Relaxed structures from a DFT study of Ni on Hf's site in HfO2 (P21/c)

They can include metastable forms and reference structures, such as a clean host or a free molecule. Learned potentials proposed many of the starting structures, and made any amorphous part.

A periodic cell (Hf47NiO96, charge -3, atomic moments summing to 1 μB), relaxed in r2SCAN:
144
Lattice="-4.249 10.3634 -5.2171 -4.249 -10.3634 -5.2171 -6.8419 0 10.4537" pbc="T T T"
O -8.833 -1.485 -7.641
O -6.859 -4.335 -7.031
Hf -10.191 -0.2 -6.78
O -6.874 0.88 -6.812
Hf -8.048 -2.826 -6.32
Hf -8.059 2.331 -6.321
O -6.312 -1.774 -6.049
O -6.32 3.475 -6.015
O -4.604 -9.042 -5.39
O -4.489 -3.93 -5.34
O -9.612 1.233 -5.256
O -4.473 1.254 -5.329
O -4.489 6.396 -5.339
O -9.102 -1.264 -5.073
O -7.291 -3.471 -4.397
O -7.292 6.902 -4.406
O -7.333 1.775 -4.331
Hf -5.518 -7.633 -4.096
Hf -10.673 -2.369 -4.139
Hf -5.573 -2.374 -4.149
Hf -5.584 2.787 -4.142
Hf -5.549 8.018 -4.108
Hf -8.442 -4.983 -3.688
Hf -3.352 -4.965 -3.701
Hf -8.47 0.222 -3.683
Hf -3.357 0.204 -3.707
Hf -8.457 5.399 -3.697
Hf -3.347 5.381 -3.707
O -6.737 -6.071 -3.404
O -11.846 -0.874 -3.41
O -6.742 -0.864 -3.425
O -6.745 4.315 -3.413
O -10.024 -3.858 -2.726
O -4.922 -3.842 -2.732
O -10.031 1.336 -2.69
O -4.931 1.312 -2.729
O -4.922 6.434 -2.749
O -5.13 -8.907 -2.558
O -4.387 -6.479 -2.496
O -9.546 -1.344 -2.479
O -4.442 -1.341 -2.494
O -9.546 3.842 -2.483
O -4.44 3.81 -2.496
O -7.717 -4.328 -1.794
O -2.602 -4.294 -1.806
O -7.732 0.843 -1.769
O -12.772 0.901 -1.84
O -2.618 0.862 -1.815
O -7.72 6.041 -1.794
Hf -5.989 -5.418 -1.534
Hf -11.116 -0.23 -1.51
Hf -6.004 -0.224 -1.524
Hf -5.994 4.951 -1.533
Hf -8.902 -2.825 -1.081
Hf -3.775 -2.804 -1.079
Hf -8.905 2.364 -1.067
Hf -3.764 2.361 -1.079
Hf -8.877 7.561 -1.074
O -7.178 -6.911 -0.799
O -12.265 -1.766 -0.833
O -7.179 -1.742 -0.813
O -2.118 -1.687 -0.795
O -7.179 3.443 -0.808
O -2.087 3.471 -0.801
O -7.186 8.645 -0.787
O -10.447 -3.955 -0.116
O -5.355 -3.927 -0.121
O -10.464 1.245 -0.094
O -5.362 1.251 -0.12
O -10.461 6.442 -0.108
O -5.355 6.426 -0.121
O -9.978 -6.454 0.135
O -4.887 -6.428 0.125
O -9.966 -1.268 0.119
O -4.886 -1.256 0.119
O -9.956 3.934 0.122
O -4.875 3.922 0.119
O -8.148 -8.637 0.806
O -13.266 -3.474 0.816
O -8.155 -3.469 0.814
Ni -14.14 0.133 0.793
O -8.159 1.717 0.823
O -3.067 1.731 0.82
O -13.262 1.853 0.849
O -8.149 6.895 0.819
Hf -6.426 -7.561 1.096
Hf -11.557 -2.356 1.106
Hf -6.44 -2.381 1.085
Hf -11.571 2.812 1.096
Hf -6.438 2.799 1.085
Hf -9.338 -4.975 1.545
Hf -9.35 0.203 1.546
Hf -4.215 0.216 1.532
Hf -9.331 5.395 1.542
O -7.607 -6.046 1.807
O -7.608 -0.87 1.8
O -2.529 -0.864 1.793
O -12.635 -0.837 1.754
O -7.607 4.305 1.806
O -12.691 4.373 1.807
O -10.902 -3.857 2.506
O -5.775 -3.85 2.49
O -10.885 1.348 2.514
O -5.804 1.333 2.49
O -10.888 6.531 2.506
O -10.412 -6.535 2.746
O -10.361 -1.35 2.73
O -5.311 -1.349 2.727
O -5.298 3.836 2.733
O -10.386 9.033 2.71
O -10.405 3.854 2.754
O -8.581 -4.3 3.422
O -3.523 0.825 3.437
O -8.577 0.864 3.425
O -8.585 6.024 3.428
Hf -12.11 -0.195 3.627
Hf -11.982 -5.429 3.722
Hf -6.862 -5.395 3.701
Hf -6.865 -0.222 3.695
Hf -11.987 4.954 3.718
Hf -6.871 4.95 3.705
Hf -9.778 -2.793 4.139
Hf -4.635 2.355 4.135
Hf -9.777 7.561 4.149
Hf -9.743 -8.04 4.213
Hf -9.771 2.356 4.152
O -8.022 -6.882 4.406
O -8.039 -1.719 4.421
O -8.034 3.443 4.427
O -6.208 1.247 5.104
O -5.726 -1.258 5.332
O -10.906 8.987 5.264
O -10.844 -6.425 5.352
O -10.854 -1.267 5.35
O -10.832 3.901 5.355
O -9.019 -3.446 6.034
O -8.999 1.698 6.036
Hf -7.299 -2.368 6.312
Hf -7.286 2.79 6.326
Hf -5.067 0.217 6.747
O -8.472 -0.878 7.041
O -8.47 4.286 7.037
O -6.628 1.305 7.708
Hf -7.709 -0.218 8.95

A periodic cell (Hf47NiO96, charge -1, atomic moments summing to 1 μB), relaxed in r2SCAN:
144
Lattice="-4.249 10.3634 -5.2171 -4.249 -10.3634 -5.2171 -6.8419 0 10.4537" pbc="T T T"
Ni -7.495 0.113 -8.625
O -9.071 1.245 -8.006
O -8.7 -1.394 -7.663
O -6.851 -4.302 -7.031
O -6.843 0.844 -7.014
Hf -10.228 -0.232 -6.757
Hf -8.03 -2.823 -6.293
Hf -8.036 2.363 -6.339
O -6.314 -1.723 -6.005
O -6.315 3.446 -6.039
O -4.64 -8.943 -5.518
O -9.599 1.264 -5.364
O -4.493 -3.913 -5.336
O -4.489 1.258 -5.34
O -4.485 6.46 -5.334
O -9.121 -1.256 -5.079
O -7.286 -3.468 -4.393
O -7.284 1.702 -4.442
O -7.276 6.912 -4.406
Hf -5.523 -7.614 -4.166
Hf -10.687 -2.381 -4.124
Hf -5.572 -2.377 -4.125
Hf -5.578 2.804 -4.139
Hf -5.526 8.044 -4.122
Hf -8.449 -4.983 -3.682
Hf -3.357 -4.961 -3.695
Hf -8.465 0.217 -3.694
Hf -3.348 0.219 -3.689
Hf -8.458 5.414 -3.698
Hf -3.357 5.403 -3.691
O -6.746 -6.074 -3.405
O -11.858 -0.885 -3.4
O -6.753 -0.873 -3.404
O -6.758 4.3 -3.415
O -10.033 -3.852 -2.713
O -4.918 -3.854 -2.721
O -10.032 1.333 -2.733
O -4.939 1.333 -2.733
O -4.926 6.499 -2.726
O -4.444 -6.547 -2.499
O -9.549 -1.338 -2.477
O -4.441 -1.337 -2.486
O -9.553 3.847 -2.487
O -4.445 3.842 -2.492
O -7.723 -4.317 -1.791
O -2.612 -4.312 -1.795
O -12.825 0.864 -1.811
O -7.727 0.876 -1.802
O -2.638 0.87 -1.814
O -7.723 6.051 -1.801
Hf -6.003 -5.407 -1.534
Hf -11.122 -0.219 -1.513
Hf -6.008 -0.215 -1.52
Hf -6.005 4.966 -1.524
Hf -8.902 -2.813 -1.072
Hf -3.765 -2.801 -1.066
Hf -8.91 2.38 -1.073
Hf -3.784 2.378 -1.08
Hf -8.897 7.552 -1.073
O -7.184 -6.894 -0.793
O -12.289 -1.723 -0.787
O -7.186 -1.721 -0.796
O -2.057 -1.7 -0.794
O -7.19 3.464 -0.798
O -2.116 3.512 -0.792
O -7.182 8.644 -0.794
O -10.478 -3.922 -0.098
O -5.349 -3.923 -0.113
O -10.469 1.251 -0.11
O -5.36 1.26 -0.115
O -10.471 6.436 -0.104
O -5.35 6.432 -0.11
O -9.984 -6.436 0.128
O -4.864 -6.438 0.111
O -9.984 -1.259 0.134
O -4.874 -1.253 0.125
O -9.994 3.917 0.131
O -4.884 3.924 0.124
O -8.145 -8.651 0.798
O -13.276 -3.451 0.828
O -8.158 -3.467 0.818
O -13.323 1.709 0.829
O -8.155 1.717 0.811
O -3.042 1.716 0.803
O -8.158 6.891 0.812
Hf -6.436 -7.55 1.084
Hf -11.574 -2.365 1.098
Hf -6.439 -2.378 1.093
Hf -11.634 2.765 1.096
Hf -6.444 2.812 1.092
Hf -9.339 -4.973 1.546
Hf -9.335 0.222 1.53
Hf -4.213 0.221 1.527
Hf -9.352 5.391 1.539
O -7.617 -6.06 1.82
O -7.618 -0.873 1.813
O -2.513 -0.88 1.819
O -12.731 4.326 1.826
O -7.626 4.311 1.818
O -12.733 -0.853 1.851
O -10.899 -3.843 2.505
O -5.786 -3.848 2.5
O -10.894 1.328 2.508
O -5.782 1.332 2.492
O -10.909 6.524 2.509
O -10.429 -6.526 2.743
O -10.423 -1.338 2.737
O -5.306 -1.335 2.738
O -10.427 3.848 2.75
O -5.311 3.846 2.735
O -10.414 9.034 2.749
O -8.59 -4.318 3.433
O -8.587 0.872 3.422
O -3.45 0.887 3.401
O -8.602 6.066 3.432
Hf -11.983 -5.408 3.717
Hf -6.874 -5.415 3.717
Hf -11.96 -0.235 3.719
Hf -6.873 -0.219 3.702
Hf -11.982 4.971 3.712
Hf -6.885 4.973 3.703
Hf -9.764 -2.816 4.15
Hf -9.766 2.378 4.143
Hf -4.644 2.372 4.131
Hf -9.776 -8.044 4.186
Hf -9.776 7.591 4.164
O -8.06 -6.904 4.436
O -8.051 -1.719 4.427
O -8.049 3.463 4.424
O -6.208 1.257 5.088
O -5.739 -1.26 5.347
O -10.854 -6.403 5.353
O -10.84 -1.259 5.355
O -10.857 3.933 5.355
O -10.852 9.203 5.392
O -9.023 -3.459 6.04
O -9.02 1.724 6.034
Hf -7.31 -2.362 6.329
Hf -7.297 2.808 6.319
Hf -5.073 0.215 6.741
O -8.481 -0.867 7.044
O -8.484 4.307 7.037
O -6.628 1.311 7.666
Hf -7.718 -0.173 8.96

A periodic cell (Hf47NiO96, charge +1, atomic moments summing to 1 μB), relaxed in r2SCAN:
144
Lattice="-4.249 10.3634 -5.2171 -4.249 -10.3634 -5.2171 -6.8419 0 10.4537" pbc="T T T"
Ni -7.63 -0.131 -8.686
O -8.7 -1.387 -7.655
O -6.932 0.83 -7.202
O -6.863 -4.308 -7.024
Hf -10.262 -0.187 -6.74
Hf -8.077 2.341 -6.353
Hf -8.037 -2.829 -6.273
O -6.326 3.427 -6.05
O -6.333 -1.702 -6.009
O -4.468 -8.951 -5.415
O -4.499 1.242 -5.364
O -4.493 -3.914 -5.337
O -9.615 1.253 -5.296
O -4.487 6.447 -5.331
O -9.118 -1.257 -5.083
O -7.259 1.645 -4.5
O -7.28 -3.474 -4.4
O -7.285 6.884 -4.42
Hf -5.588 2.785 -4.157
Hf -5.566 -7.535 -4.073
Hf -10.678 -2.355 -4.124
Hf -5.566 -2.375 -4.126
Hf -5.578 7.999 -4.099
Hf -8.473 -4.965 -3.683
Hf -3.348 -4.975 -3.708
Hf -8.46 0.205 -3.693
Hf -3.356 0.207 -3.704
Hf -8.462 5.389 -3.693
Hf -3.368 5.393 -3.694
O -6.756 -6.054 -3.391
O -11.866 -0.86 -3.392
O -6.744 -0.889 -3.393
O -6.766 4.273 -3.413
O -5.084 -8.992 -2.652
O -4.906 -3.852 -2.724
O -10.03 -3.841 -2.716
O -10.023 1.331 -2.707
O -4.895 1.322 -2.736
O -4.932 6.497 -2.719
O -4.429 -6.5 -2.498
O -9.553 -1.327 -2.477
O -4.417 -1.338 -2.485
O -9.564 3.842 -2.477
O -4.439 3.84 -2.496
O -7.722 -4.305 -1.792
O -2.592 -4.321 -1.82
O -12.828 0.912 -1.791
O -7.694 0.889 -1.821
O -2.56 0.885 -1.805
O -7.721 6.049 -1.806
Hf -6.013 -5.395 -1.511
Hf -11.127 -0.209 -1.512
Hf -5.988 -0.222 -1.521
Hf -6.002 4.956 -1.525
Hf -8.892 -2.796 -1.08
Hf -3.777 -2.824 -1.083
Hf -8.874 2.36 -1.098
Hf -3.766 2.38 -1.08
Hf -8.884 7.562 -1.085
O -7.191 -6.895 -0.784
O -12.296 -1.715 -0.795
O -7.177 -1.708 -0.79
O -2.035 -1.746 -0.806
O -7.183 3.461 -0.799
O -2.06 3.473 -0.786
O -7.184 8.647 -0.79
O -12.293 3.41 -0.691
O -10.458 -3.915 -0.112
O -5.349 -3.927 -0.113
O -10.497 1.288 -0.094
O -5.344 1.259 -0.12
O -10.458 6.442 -0.11
O -5.356 6.43 -0.103
O -4.872 -6.451 0.115
O -9.991 -6.426 0.114
O -4.856 -1.261 0.119
O -9.982 -1.239 0.124
O -4.866 3.922 0.118
O -9.943 3.958 0.138
O -14.291 1.412 0.64
O -8.165 -8.64 0.816
O -13.27 -3.464 0.825
O -8.144 -3.459 0.813
O -8.171 1.726 0.806
O -3.025 1.713 0.804
O -8.147 6.928 0.813
Hf -6.438 -7.564 1.094
Hf -11.556 -2.368 1.089
Hf -6.429 -2.37 1.091
Hf -6.436 2.809 1.087
Hf -11.362 2.902 1.13
Hf -9.331 -4.942 1.517
Hf -9.328 0.209 1.534
Hf -4.214 0.223 1.527
Hf -9.288 5.453 1.546
O -12.696 -0.873 1.807
O -7.619 -0.871 1.81
O -2.521 -0.889 1.824
O -12.742 4.204 1.832
O -7.602 4.325 1.813
O -7.645 -6.085 1.853
O -5.797 -3.867 2.499
O -10.89 -3.834 2.502
O -5.799 1.336 2.485
O -10.922 1.371 2.485
O -10.895 6.51 2.506
O -10.426 -6.48 2.69
O -10.425 -1.314 2.744
O -5.314 -1.343 2.732
O -5.3 3.848 2.729
O -10.374 3.873 2.733
O -10.415 9.028 2.772
O -8.592 -4.325 3.43
O -8.603 0.866 3.418
O -3.514 0.853 3.433
O -8.572 6.079 3.429
Hf -12.001 -5.383 3.714
Hf -6.873 -5.384 3.694
Hf -12.011 -0.232 3.677
Hf -6.873 -0.218 3.699
Hf -11.995 4.954 3.718
Hf -6.854 4.97 3.701
Hf -9.747 -7.897 3.986
Hf -9.768 -2.804 4.148
Hf -4.655 2.374 4.136
Hf -9.765 2.362 4.151
Hf -9.749 7.552 4.171
O -8.05 -1.721 4.428
O -8.059 3.471 4.415
O -6.224 1.26 5.093
O -10.827 -6.411 5.318
O -10.867 3.921 5.339
O -10.842 -1.265 5.352
O -5.739 -1.255 5.354
O -10.882 9.204 5.461
O -8.999 -3.493 6.025
O -9.025 1.708 6.019
Hf -7.297 -2.389 6.309
Hf -7.321 2.818 6.281
Hf -5.079 0.219 6.737
O -8.495 4.303 7.041
O -8.477 -0.893 7.052
O -6.643 1.35 7.686
Hf -7.74 -0.264 8.909

A periodic cell (Hf47NiO96, charge +2), relaxed in r2SCAN:
144
Lattice="-4.249 10.3634 -5.2171 -4.249 -10.3634 -5.2171 -6.8419 0 10.4537" pbc="T T T"
O -8.323 -0.135 -10.181
Ni -7.487 0.275 -8.539
O -9.029 1.321 -7.982
O -8.551 -1.264 -7.797
O -6.855 -4.321 -7.018
O -6.848 0.851 -6.936
Hf -10.222 -0.202 -6.755
Hf -7.999 -2.79 -6.301
Hf -8.042 2.428 -6.286
O -6.286 -1.736 -6.027
O -6.317 3.485 -6.027
O -4.623 -9.184 -5.417
O -9.598 1.276 -5.355
O -4.458 6.59 -5.354
O -4.483 -3.956 -5.328
O -4.495 1.279 -5.342
O -9.099 -1.247 -5.137
O -7.282 -3.46 -4.42
O -7.283 1.736 -4.423
O -7.301 6.926 -4.383
Hf -5.608 -7.533 -4.089
Hf -10.684 -2.372 -4.141
Hf -5.571 -2.379 -4.131
Hf -5.581 2.848 -4.134
Hf -5.661 7.978 -4.108
Hf -3.362 -4.976 -3.686
Hf -8.479 -4.95 -3.697
Hf -8.453 0.223 -3.702
Hf -3.417 0.25 -3.74
Hf -8.494 5.39 -3.666
Hf -3.345 5.427 -3.681
O -6.762 -6.049 -3.403
O -11.878 -0.895 -3.388
O -6.737 -0.867 -3.419
O -6.754 4.338 -3.407
O -10.04 -3.85 -2.72
O -4.915 -3.833 -2.712
O -10.034 1.33 -2.725
O -4.953 1.363 -2.737
O -4.923 6.575 -2.714
O -4.473 -6.495 -2.465
O -9.545 -1.333 -2.506
O -4.422 -1.321 -2.49
O -9.556 3.851 -2.475
O -4.439 3.878 -2.49
O -2.658 0.882 -1.865
O -7.726 -4.29 -1.812
O -2.6 -4.279 -1.799
O -12.828 0.878 -1.793
O -7.726 0.873 -1.812
O -7.725 6.068 -1.798
Hf -6.028 -5.376 -1.502
Hf -11.11 -0.211 -1.519
Hf -6.014 -0.212 -1.521
Hf -6.016 4.975 -1.508
Hf -8.905 -2.798 -1.077
Hf -3.794 -2.792 -1.092
Hf -8.903 2.368 -1.074
Hf -3.807 2.39 -1.087
Hf -8.895 7.564 -1.076
O -7.193 -6.877 -0.777
O -12.311 -1.706 -0.79
O -7.182 -1.713 -0.79
O -1.963 -1.719 -0.773
O -2.039 3.409 -0.805
O -7.191 3.472 -0.796
O -7.172 8.668 -0.801
O -10.487 -3.909 -0.102
O -5.328 -3.914 -0.112
O -10.483 1.257 -0.096
O -5.353 1.256 -0.118
O -10.464 6.424 -0.12
O -5.343 6.445 -0.113
O -9.978 -6.434 0.13
O -4.875 -6.434 0.136
O -9.991 -1.253 0.117
O -4.852 -1.257 0.122
O -10.021 3.898 0.13
O -4.869 3.925 0.116
O -8.144 -8.672 0.798
O -8.148 -3.48 0.809
O -13.285 -3.416 0.803
O -8.149 1.707 0.801
O -3.042 1.712 0.797
O -8.152 6.893 0.808
O -13.416 1.701 0.967
Hf -6.446 -7.56 1.096
Hf -6.443 -2.37 1.099
Hf -11.574 -2.346 1.091
Hf -6.434 2.798 1.087
Hf -11.592 2.765 1.156
Hf -9.336 -4.962 1.539
Hf -9.326 0.22 1.525
Hf -4.222 0.223 1.532
Hf -9.319 5.352 1.487
O -7.62 -0.874 1.817
O -2.504 -0.879 1.842
O -12.759 -0.773 1.837
O -12.737 4.311 1.847
O -7.603 4.287 1.812
O -7.639 -6.09 1.851
O -5.804 -3.856 2.504
O -10.905 -3.848 2.503
O -10.897 1.323 2.521
O -5.772 1.326 2.504
O -10.867 6.469 2.47
O -10.451 -1.343 2.717
O -5.303 -1.329 2.743
O -10.424 3.832 2.733
O -5.287 3.842 2.731
O -10.422 -6.548 2.76
O -10.457 8.984 2.808
O -8.604 -4.343 3.437
O -8.595 0.867 3.426
O -3.415 0.916 3.392
O -8.559 6.006 3.393
Hf -11.977 -5.418 3.711
Hf -6.89 -5.422 3.717
Hf -11.94 -0.23 3.722
Hf -6.881 -0.224 3.712
Hf -6.823 4.944 3.702
Hf -11.979 4.996 3.7
Hf -9.768 -2.831 4.142
Hf -9.746 2.387 4.141
Hf -4.64 2.365 4.139
Hf -9.658 7.46 4.057
Hf -9.747 -8.019 4.171
O -8.042 -1.755 4.403
O -8.036 3.466 4.422
O -8.09 -6.949 4.489
O -6.213 1.256 5.108
O -10.843 -1.257 5.337
O -10.862 4.002 5.343
O -10.871 -6.493 5.379
O -5.747 -1.265 5.371
O -9.019 -3.485 6.028
O -9.031 1.737 6.034
Hf -7.302 -2.418 6.29
Hf -7.304 2.813 6.31
Hf -5.068 0.216 6.751
O -8.518 -0.881 6.954
O -8.477 4.33 7.028
O -6.652 1.317 7.71
Hf -7.834 -0.215 8.737

A periodic cell (Hf23NiO48, charge +2), relaxed in r2SCAN:
72
Lattice="5.9776 -5.1817 -5.2301 5.9776 5.1817 -5.2301 3.3847 0 10.4407" pbc="T T T"
O 8.453 0.882 -6.992
Hf 10.117 -0.263 -6.721
Hf 7.304 2.417 -6.297
O 8.964 -1.817 -5.902
O 10.81 1.278 -5.376
O 6.242 -1.199 -5.156
O 11.325 -1.25 -5.101
O 6.149 4.113 -4.937
O 8.03 1.826 -4.337
Hf 9.844 2.715 -4.236
Hf 9.896 -2.345 -4.103
Hf 6.875 0.219 -3.712
Hf 12.048 0.22 -3.703
O 8.571 -0.951 -3.432
O 5.324 -3.982 -2.798
O 10.431 1.306 -2.764
O 5.321 1.339 -2.722
O 5.776 -1.379 -2.552
O 10.942 -1.327 -2.521
O 5.78 3.83 -2.439
O 7.483 -4.453 -1.751
O 7.613 0.807 -1.802
O 2.504 0.913 -1.826
O 12.75 0.917 -1.845
Hf 4.197 -0.203 -1.562
Hf 9.352 -0.224 -1.547
Hf 14.483 -0.134 -1.485
Hf 6.425 -2.786 -1.136
Hf 6.486 2.323 -1.082
O 8.178 -1.779 -0.88
O 8.193 3.436 -0.901
O 3.053 -1.715 -0.794
O 4.861 1.257 -0.096
O 9.989 1.27 -0.143
O 5.387 -1.261 0.071
O 10.462 -1.235 0.087
O 7.174 -3.457 0.739
O 7.184 1.737 0.797
O 12.325 1.693 0.758
Hf 8.877 -2.357 1.031
O 2.173 0.843 1.024
Hf 8.904 2.821 1.086
Hf 6.002 0.219 1.506
Hf 11.111 0.242 1.499
O 2.583 -0.435 1.599
O 7.691 -0.874 1.786
O 7.759 4.33 1.798
O 12.762 -0.936 1.897
Ni 0.771 -0.008 1.92
O 9.563 -3.829 2.396
O 4.43 1.351 2.518
O 9.56 1.358 2.47
O 4.754 -1.328 2.66
O 9.995 -1.302 2.667
O 10.037 3.879 2.789
O 6.745 0.898 3.379
Hf 8.446 -0.168 3.685
Hf 3.386 -0.156 3.767
Hf 10.608 -2.75 3.956
Hf 5.564 -2.8 4.123
Hf 5.618 2.402 4.145
O 7.239 -1.648 4.411
O 7.324 3.513 4.434
O 9.13 -3.708 4.936
O 4.014 1.273 5.082
O 9.135 1.321 5.1
O 4.485 -1.242 5.342
O 6.333 1.722 5.997
Hf 8.071 -2.395 6.229
Hf 8.036 2.843 6.316
Hf 5.177 0.219 6.737
O 6.862 -0.885 7.024

A periodic cell (Hf23NiO48, charge -4), relaxed in r2SCAN:
72
Lattice="5.9776 -5.1817 -5.2301 5.9776 5.1817 -5.2301 3.3847 0 10.4407" pbc="T T T"
O 8.388 0.808 -7.008
Hf 10.219 -0.196 -6.788
Hf 7.299 2.406 -6.326
Hf 7.264 -2.921 -6.231
O 8.984 -1.672 -6.012
O 10.858 1.214 -5.276
O 6.165 3.846 -5.201
O 11.349 -1.259 -5.079
O 6.213 -1.236 -5.098
O 8.106 -3.491 -4.479
O 8.037 1.743 -4.429
Hf 9.715 -2.36 -4.19
Hf 9.781 2.818 -4.136
Hf 6.852 0.222 -3.727
Hf 11.984 0.229 -3.668
O 8.576 -0.863 -3.406
O 5.317 1.29 -2.778
O 10.376 1.351 -2.715
O 5.072 -3.72 -2.565
O 5.831 -1.298 -2.5
O 10.883 -1.302 -2.484
O 5.611 3.723 -2.424
O 2.624 0.999 -1.97
O 7.613 0.892 -1.819
O 12.685 0.883 -1.791
O 7.622 -4.247 -1.608
Hf 4.197 -0.207 -1.56
Hf 9.311 -0.208 -1.517
Hf 14.529 -0.15 -1.475
Hf 6.388 -2.838 -1.111
Hf 6.408 2.384 -1.107
O 3.133 -1.83 -0.899
O 8.131 -1.682 -0.788
O 8.124 3.458 -0.815
O 4.879 1.264 -0.148
O 9.941 1.274 -0.121
O 5.348 -1.235 0.111
O 10.453 -1.228 0.115
Ni 1.506 -0.046 0.369
O 7.171 1.743 0.812
O 12.208 1.78 0.839
O 7.134 -3.389 0.889
Hf 8.887 -2.368 1.078
Hf 8.887 2.848 1.073
Hf 5.99 0.227 1.518
Hf 11.084 0.232 1.538
O 2.706 -0.898 1.801
O 7.724 -0.831 1.789
O 12.788 -0.84 1.766
O 7.738 4.345 1.819
O 9.568 -3.879 2.435
O 4.444 1.356 2.469
O 9.509 1.37 2.483
O 9.979 -1.357 2.716
O 5.005 -1.335 2.71
O 10.093 3.862 2.668
O 6.763 0.918 3.383
Hf 3.228 -0.176 3.609
Hf 8.459 -0.226 3.705
Hf 5.565 -2.772 4.145
Hf 5.589 2.399 4.119
O 7.197 -1.602 4.437
O 7.255 3.526 4.416
O 8.795 -3.666 4.953
O 9.109 1.246 5.087
O 4.028 1.305 5.087
O 4.442 -1.224 5.303
O 6.355 1.732 5.959
Hf 8.049 2.868 6.309
Hf 8.048 -2.425 6.352
Hf 5.161 0.244 6.692
O 6.862 -0.854 7.004

A periodic cell (Hf23NiO48, charge -4), relaxed in r2SCAN:
72
Lattice="5.9776 -5.1817 -5.2301 5.9776 5.1817 -5.2301 3.3847 0 10.4407" pbc="T T T"
O 8.424 0.792 -7.024
Hf 10.236 -0.257 -6.776
Hf 7.301 -2.894 -6.292
Hf 7.279 2.375 -6.314
O 9.019 -1.738 -6.064
O 10.854 1.18 -5.291
O 6.136 3.793 -5.287
O 6.25 -1.258 -5.162
O 11.358 -1.306 -5.103
O 8.147 -3.491 -4.52
O 8.017 1.705 -4.425
Hf 9.749 -2.402 -4.18
Hf 9.749 2.805 -4.14
Hf 6.849 0.175 -3.726
Hf 11.98 0.208 -3.72
Ni 6.752 -3.824 -3.4
O 8.604 -0.871 -3.447
O 5.301 1.275 -2.78
O 10.376 1.311 -2.721
O 5.06 -3.793 -2.575
O 10.888 -1.356 -2.509
O 5.805 -1.279 -2.5
O 5.647 3.693 -2.442
O 2.517 0.837 -1.869
O 7.602 0.814 -1.814
O 12.676 0.801 -1.826
Hf 4.216 -0.268 -1.567
Hf 9.328 -0.246 -1.543
O 7.565 -4.475 -1.402
Hf 6.43 -2.854 -1.114
Hf 6.413 2.335 -1.124
O 3.052 -1.781 -0.844
O 8.179 -1.764 -0.83
O 8.183 3.313 -0.844
O 4.879 1.215 -0.155
O 9.972 1.22 -0.126
O 5.343 -1.276 0.084
O 10.47 -1.271 0.101
O 7.163 1.698 0.818
O 12.28 1.693 0.779
O 7.137 -3.388 0.923
Hf 8.898 2.774 1.044
Hf 8.91 -2.419 1.065
Hf 5.99 0.168 1.513
Hf 11.132 0.197 1.52
O 2.747 -0.932 1.835
O 12.815 -0.887 1.757
O 7.767 -0.845 1.751
O 7.731 4.291 1.753
O 9.59 -3.918 2.39
O 4.445 1.309 2.473
O 9.531 1.317 2.475
O 10.074 3.81 2.633
O 5.07 -1.391 2.7
O 10.022 -1.4 2.701
O 6.76 0.849 3.396
Hf 3.242 -0.262 3.629
Hf 8.475 -0.258 3.674
Hf 8.493 4.924 3.673
Hf 5.589 -2.833 4.116
Hf 5.573 2.341 4.119
O 7.281 -1.721 4.38
O 7.211 3.482 4.389
O 8.946 -3.85 4.83
O 4.043 1.248 5.078
O 9.099 1.195 5.08
O 4.478 -1.284 5.288
O 6.359 1.696 5.989
Hf 8.129 -2.482 6.269
Hf 8.091 2.846 6.28
Hf 5.181 0.181 6.678
O 6.887 -0.914 6.986

A periodic cell (Hf23NiO48, charge -3, atomic moments summing to 1 μB), relaxed in r2SCAN:
72
Lattice="5.9776 -5.1817 -5.2301 5.9776 5.1817 -5.2301 3.3847 0 10.4407" pbc="T T T"
O 8.422 0.826 -7.04
Hf 10.232 -0.213 -6.795
Hf 7.344 -2.842 -6.315
Hf 7.287 2.404 -6.325
O 9.027 -1.689 -6.07
O 10.88 1.22 -5.315
O 6.149 3.813 -5.277
O 6.256 -1.252 -5.141
O 11.367 -1.259 -5.108
O 8.192 -3.468 -4.563
O 8.048 1.715 -4.456
Hf 9.772 -2.366 -4.193
Hf 9.759 2.829 -4.161
Hf 6.872 0.215 -3.742
Hf 11.991 0.23 -3.711
Ni 6.736 -4.118 -3.566
O 8.602 -0.864 -3.437
O 5.315 1.289 -2.79
O 10.414 1.348 -2.733
O 5.051 -3.764 -2.603
O 5.815 -1.292 -2.516
O 10.902 -1.314 -2.506
O 5.647 3.728 -2.453
O 2.536 0.879 -1.889
O 7.616 -4.253 -1.759
O 7.632 0.888 -1.844
O 12.739 0.884 -1.832
Hf 4.225 -0.221 -1.572
Hf 9.333 -0.211 -1.547
Hf 14.49 -0.224 -1.53
Hf 6.415 -2.811 -1.12
Hf 6.429 2.379 -1.136
O 3.07 -1.746 -0.859
O 8.148 -1.689 -0.818
O 8.142 3.466 -0.821
O 4.903 1.254 -0.171
O 9.978 1.269 -0.145
O 5.361 -1.244 0.084
O 10.463 -1.239 0.093
O 7.186 -3.434 0.816
O 7.194 1.725 0.788
O 12.283 1.742 0.775
Hf 8.906 2.829 1.043
Hf 8.916 -2.377 1.052
Hf 6.016 0.214 1.499
Hf 11.131 0.233 1.51
O 12.816 -0.852 1.744
O 2.728 -0.925 1.818
O 7.749 -0.851 1.767
O 7.735 4.315 1.793
O 9.577 -3.864 2.437
O 4.47 1.35 2.455
O 9.532 1.36 2.462
O 10.079 3.86 2.641
O 5.044 -1.329 2.707
O 10.033 -1.346 2.693
O 6.777 0.887 3.386
Hf 3.273 -0.217 3.576
Hf 8.489 -0.225 3.671
Hf 5.591 -2.789 4.112
Hf 5.583 2.376 4.113
O 7.303 -1.699 4.391
O 7.218 3.524 4.392
O 9.069 -3.859 5.009
O 9.115 1.218 5.073
O 4.018 1.28 5.071
O 4.488 -1.246 5.283
O 6.348 1.728 5.979
Hf 8.092 -2.41 6.287
Hf 8.09 2.869 6.277
Hf 5.166 0.222 6.678
O 6.884 -0.87 6.977
